Relaxed structures from a DFT study of Cd on C's site in SiC (F-43m)

They can include metastable forms and reference structures, such as a clean host or a free molecule. Learned potentials proposed many of the starting structures, and made any amorphous part.

A periodic cell (C35CdSi36, charge +1, net moment 1 μB), relaxed in DD-RSH-CAM:
72
Lattice="0 -4.3567 8.7134 8.7134 0 4.3567 -4.3567 8.7134 0" pbc="T T T"
Cd 1.283 1.315 1.069
C -1.163 3.323 1.076
Si -2.231 4.393 2.192
Si 0.035 6.487 2.188
Si 2.414 -0.251 2.435
Si -0.322 2.386 2.432
C 1.069 -1.145 3.329
C 3.332 1.089 3.334
C 1.098 3.277 3.279
C -1.095 5.434 3.277
C 3.263 5.436 3.265
C 1.099 7.61 3.268
C -1.175 1.066 3.356
Si 2.17 6.504 4.343
Si -0.011 -0.002 4.38
Si 4.402 -0.015 4.396
Si 2.185 2.182 4.363
Si 6.505 2.186 4.361
Si -0.012 4.36 4.38
Si 4.347 4.352 4.356
Si -2.178 6.494 4.401
C 3.274 -1.099 5.44
C 1.081 1.115 5.419
C -1.099 3.26 5.449
C 3.271 3.264 5.444
C 1.121 5.434 5.421
C 5.413 5.464 5.448
C 5.465 1.089 5.474
C -3.28 5.42 5.471
C 3.236 7.611 5.461
Si -0.015 -2.177 6.517
Si 2.185 0.045 6.486
Si -0.007 2.183 6.537
Si 4.356 2.186 6.54
Si -2.183 4.339 6.533
Si 2.186 4.346 6.536
Si 0.051 6.528 6.497
Si 4.341 6.532 6.547
Si 6.524 -0.002 6.557
C 1.051 -1.029 7.545
C -1.005 5.394 7.531
C 5.452 -1.099 7.625
C -1.101 1.093 7.624
C 3.271 1.092 7.618
C -3.279 3.258 7.628
C 1.095 3.254 7.618
C 5.432 3.271 7.636
C 3.258 5.442 7.629
Si 2.579 -1.809 8.26
Si 6.532 -2.178 8.709
Si -0.008 0.015 8.709
Si 4.379 0.015 8.701
Si -2.187 2.166 8.725
Si 2.183 2.173 8.703
Si 0.01 4.334 8.699
Si 4.338 4.351 8.718
Si 6.487 2.187 8.762
C 5.424 -3.274 9.783
C 3.306 -1.078 9.829
C 7.607 -1.092 9.806
C 1.108 1.061 9.796
C 5.423 1.094 9.834
C -1.038 3.202 9.802
C 3.254 3.26 9.805
Si 4.374 -2.191 10.897
Si 2.183 -0.005 10.886
Si 6.526 -0.003 10.901
Si 4.333 2.158 10.883
Si 2.139 4.346 10.856
C 7.564 -3.252 11.939
C 5.437 -1.089 11.983
Si 4.14 4.211 12.899

A periodic cell (C35CdSi36, charge +1, net moment 1 μB), relaxed in HSE06:
72
Lattice="0 -4.3567 8.7134 8.7134 0 4.3567 -4.3567 8.7134 0" pbc="T T T"
Cd 1.286 1.319 1.065
C -1.165 3.323 1.08
Si -2.233 4.394 2.191
Si 0.036 6.484 2.186
Si 2.403 -0.242 2.421
Si -0.311 2.371 2.416
C 1.072 -1.145 3.328
C 3.33 1.086 3.331
C 1.093 3.273 3.279
C -1.094 5.432 3.276
C 3.263 5.436 3.264
C 1.097 7.609 3.267
C -1.175 1.068 3.355
Si 2.173 6.508 4.343
Si -0.012 -0.004 4.378
Si 4.403 -0.015 4.395
Si 2.185 2.179 4.361
Si 6.506 2.186 4.362
Si -0.01 4.362 4.381
Si 4.347 4.353 4.357
Si -2.177 6.494 4.4
C 3.275 -1.099 5.437
C 1.08 1.113 5.418
C -1.099 3.259 5.448
C 3.27 3.263 5.442
C 1.124 5.436 5.42
C 5.413 5.467 5.447
C 5.463 1.091 5.473
C -3.279 5.422 5.472
C 3.24 7.615 5.459
Si -0.014 -2.176 6.519
Si 2.185 0.042 6.485
Si -0.006 2.183 6.536
Si 4.354 2.185 6.541
Si -2.182 4.34 6.534
Si 2.187 4.346 6.536
Si 0.05 6.529 6.497
Si 4.34 6.533 6.548
Si 6.524 -0.001 6.556
C 1.051 -1.027 7.545
C -1.003 5.393 7.53
C 5.454 -1.098 7.625
C -1.101 1.095 7.623
C 3.268 1.092 7.618
C -3.28 3.262 7.63
C 1.095 3.254 7.618
C 5.431 3.271 7.636
C 3.259 5.442 7.63
Si 2.568 -1.821 8.269
Si 6.533 -2.178 8.709
Si -0.012 0.012 8.707
Si 4.377 0.013 8.7
Si -2.187 2.169 8.724
Si 2.181 2.171 8.705
Si 0.01 4.333 8.701
Si 4.34 4.352 8.721
Si 6.484 2.186 8.762
C 5.426 -3.274 9.786
C 3.304 -1.077 9.83
C 7.607 -1.092 9.807
C 1.107 1.056 9.794
C 5.419 1.093 9.836
C -1.037 3.2 9.804
C 3.253 3.261 9.804
Si 4.372 -2.191 10.897
Si 2.181 -0.007 10.888
Si 6.525 -0.002 10.902
Si 4.332 2.162 10.885
Si 2.142 4.346 10.86
C 7.567 -3.252 11.943
C 5.436 -1.09 11.983
Si 4.155 4.227 12.912

A periodic cell (C35CdSi36, charge +3, atomic moments summing to 0.4 μB), relaxed in r2SCAN:
72
Lattice="0 -4.3567 8.7134 8.7134 0 4.3567 -4.3567 8.7134 0" pbc="T T T"
C -1.129 3.307 1.057
Cd 0.927 1.345 1.282
Si -2.232 4.408 2.191
Si 0.039 6.499 2.176
Si 2.423 -0.246 2.378
Si -0.485 2.642 2.655
C 1.08 -1.105 3.279
C -1.143 1.061 3.323
C 3.291 1.095 3.277
C 1.124 3.296 3.297
C 3.266 5.435 3.259
C -1.088 5.46 3.268
C 1.096 7.616 3.26
Si 4.354 4.35 4.349
Si 2.162 6.501 4.336
Si -0.002 0.001 4.382
Si 4.397 -0.013 4.38
Si 2.184 2.179 4.379
Si 6.512 2.179 4.354
Si -0.012 4.394 4.402
Si -2.167 6.513 4.391
C 3.28 -1.09 5.444
C 1.084 1.098 5.436
C 3.277 3.264 5.44
C -3.268 5.439 5.449
C 1.12 5.447 5.442
C 5.43 5.462 5.429
C 3.252 7.612 5.448
C 5.455 1.095 5.451
C -1.088 3.268 5.464
Si 0.003 -2.181 6.51
Si 2.198 0.037 6.498
Si 6.521 0.006 6.534
Si 0.003 2.182 6.543
Si 4.36 2.187 6.534
Si 2.197 4.35 6.536
Si -2.178 4.358 6.521
Si 0.056 6.547 6.498
Si 4.351 6.52 6.529
C 1.086 -1.073 7.594
C 5.454 -1.088 7.617
C -1.084 1.083 7.617
C 3.278 1.087 7.615
C -3.252 3.24 7.595
C 1.103 3.261 7.616
C 5.431 3.274 7.63
C -1.032 5.429 7.571
C 3.272 5.45 7.622
Si 2.449 -1.966 8.441
Si 6.548 -2.173 8.705
Si 0.005 0.022 8.707
Si 4.393 0.026 8.693
Si -2.175 2.153 8.702
Si 2.188 2.174 8.7
Si 0.037 4.352 8.697
Si 4.346 4.36 8.715
Si 6.484 2.196 8.77
C 5.448 -3.263 9.786
C 3.297 -1.08 9.807
C 7.626 -1.093 9.804
C 1.104 1.075 9.79
C 5.437 1.08 9.827
C -1.051 3.233 9.772
C 3.264 3.262 9.8
Si 4.388 -2.182 10.884
Si 2.184 0.012 10.879
Si 6.542 -0.009 10.899
Si 4.338 2.142 10.863
Si 2.154 4.344 10.854
C 7.611 -3.258 11.961
C 5.446 -1.094 11.978
Si 4.164 4.134 12.844
